Relaxed structures: TaWS4

In TaWS4, one S atom in 16 (next to 3 W) was replaced by Cl or Sb. All runs used one cell of 24 atoms, in which the atoms and the lattice relaxed.

Cl substituting for S (next to 3 W) in TaWS4 (P-6m2), 1 in 16, relaxed in PBE+D3(BJ) (VASP):
{"group": "P3m1", "cell": {"a": 6.448, "c": 11.898}, "sites": [["Cl", "1a", 0, 0, 0.8642], ["S", "1a", 0, 0, 0.1279], ["S", "1b", "1/3", "2/3", 0.3656], ["S", "1b", "1/3", "2/3", 0.6346], ["S", "3d", 0.001, 0.5005, 0.8696], ["S", "3d", 0.3337, 0.1668, 0.3667], ["S", "3d", 0.334, 0.167, 0.6336], ["S", "3d", 0.5017, 0.0034, 0.1319], ["Ta", "1a", 0, 0, 0.5001], ["Ta", "3d", 0.0018, 0.5009, 0.5], ["W", "1b", "1/3", "2/3", 0.0012], ["W", "3d", 0.3378, 0.1689, 0.0002]]}

Sb substituting for S (next to 3 W) in TaWS4 (P-6m2), 1 in 16, relaxed in PBE+D3(BJ) (VASP):
{"group": "P3m1", "cell": {"a": 6.483, "c": 12.07}, "sites": [["S", "1a", 0, 0, 0.1283], ["S", "1b", "1/3", "2/3", 0.3676], ["S", "1b", "1/3", "2/3", 0.632], ["S", "3d", 0.0003, 0.5001, 0.8776], ["S", "3d", 0.0012, 0.5006, 0.1328], ["S", "3d", 0.3309, 0.1654, 0.6295], ["S", "3d", 0.3353, 0.1676, 0.3671], ["Sb", "1a", 0, 0, 0.8362], ["Ta", "1a", 0, 0, 0.4955], ["Ta", "3d", 0.0019, 0.501, 0.4998], ["W", "1b", "1/3", "2/3", 0.005], ["W", "3d", 0.3364, 0.1682, 0.0051]]}
